Relaxed structures: YAlN2

Films of YAlN2 with (11-20) faces were cut to different thicknesses. Each has the bulk's composition, and bare surfaces. Indices refer to the conventional cell of the ordered crystal (R3m). The in-plane lattice was held at the bulk's, and all atoms relaxed.

The (11-20) surface of YAlN2 (R3m), 3.4 Å film, relaxed in PBE (GPAW):
8
Lattice="6.0482 -0.0025 0 -1.9234 5.5895 0 0 0 14.7058" pbc="T T F"
Y 5.043 2.812 6.379
N -0.732 4.927 6.724
N 3.129 1.909 6.856
Al 2.803 0.128 7.061
Al 1.841 2.923 7.645
N 2.167 4.703 7.85
N 0.229 2.133 7.982
Y 6.005 0.017 8.326

The (11-20) surface of YAlN2 (R3m), 5.1 Å film, relaxed in PBE (GPAW):
12
Lattice="6.0482 -0.0025 0 -1.9234 5.5895 0 0 0 16.4115" pbc="T T F"
Y -0.865 2.761 6.344
N -0.751 4.919 6.467
N 3.128 1.993 6.727
Al 2.754 0.172 6.865
N 0.21 2.167 8.206
Al 2.068 2.759 8.206
N 1.866 4.779 8.206
Y 4.031 5.529 8.206
Al 2.754 0.172 9.547
N 3.128 1.993 9.685
N -0.751 4.919 9.945
Y -0.865 2.761 10.068

The (11-20) surface of YAlN2 (R3m), 6.8 Å film, relaxed in PBE (GPAW):
16
Lattice="6.0482 -0.0025 0 -1.9234 5.5895 0 0 0 18.1173" pbc="T T F"
Y -0.879 2.784 6.285
N -0.717 4.929 6.502
N 3.182 1.991 6.869
Al 2.774 0.167 7.016
N 0.194 2.172 8.087
Al 2.009 2.773 8.179
N 1.892 4.773 8.245
Y 4.057 5.554 8.198
N 2.853 1.979 9.873
Y 5.019 2.76 9.92
Al 1.048 5.568 9.939
N -0.768 4.966 10.03
Al 1.812 2.961 11.102
N 2.221 4.786 11.249
N 0.245 2.134 11.615
Y -1.84 5.579 11.833
